Computed properties of Nb3Mo2N5 (C2/m)

This crystal was modelled from Nb3Cr2N5 (C2/m; itself made from NbN by substitution) by replacing Cr by Mo.

Method
We optimised the atoms and lattice with plane-wave PBE in our DFT code, keeping the symmetry. For comparison we relaxed it with the machine-learned potential PET-OMat-S.

Computing times, on virtual CPUs of a shared Intel Xeon (Granite Rapids) server
Method | k-points | One run
PBE (our DFT code) | 9×9×6 | 2.2 min on 1 CPU
r2SCAN (VASP) | 9×9×6 | not given
HSE06 (our DFT code) | 5×5×4 | 74 s on 6 CPUs
PET-OMat-S | n/a | under 1 s on 1 CPU
One run is the wall time to compute the 10-atom cell from scratch, at fixed geometry with those k-points, plus any analysis of its bands, orbitals and charges, which differs between methods.

A machine-learned potential finds that this structure, once disturbed, distorts and gains at least 74 meV per atom. The density of states is a broadened average over interpolated bands, and can be 20% or more from the value at the Fermi level itself.

Structure
data_Nb3Mo2N5
_symmetry_space_group_name_H-M 'C2/m'
_symmetry_Int_Tables_number 12
_cell_length_a 9.831
_cell_length_b 4.334
_cell_length_c 6.924
_cell_angle_alpha 90
_cell_angle_beta 134.03
_cell_angle_gamma 90
loop_
_atom_site_label
_atom_site_fract_x
_atom_site_fract_y
_atom_site_fract_z
N1 0.0677 0 0.3642
N2 0.3054 0 0.1844
N3 0 0.5 0
Mo1 0.2112 0 0.7733
Nb1 0.3845 0 0.5856
Nb2 0 0 0

Properties
Property | Method and value
Formation energy (eV/atom) | PBE gives −0.628, PET-OMat-S gives −0.656
Volume per atom (Å³) | PBE gives 10.61, PET-OMat-S gives 10.71
Density of states at E_F (states/eV per atom) | PBE gives 0.50

It has no band gap in PBE, and the states at the Fermi level are mainly Mo d and Nb d.

Stability
At 0 K, PET-OMat-S finds it unstable against strain.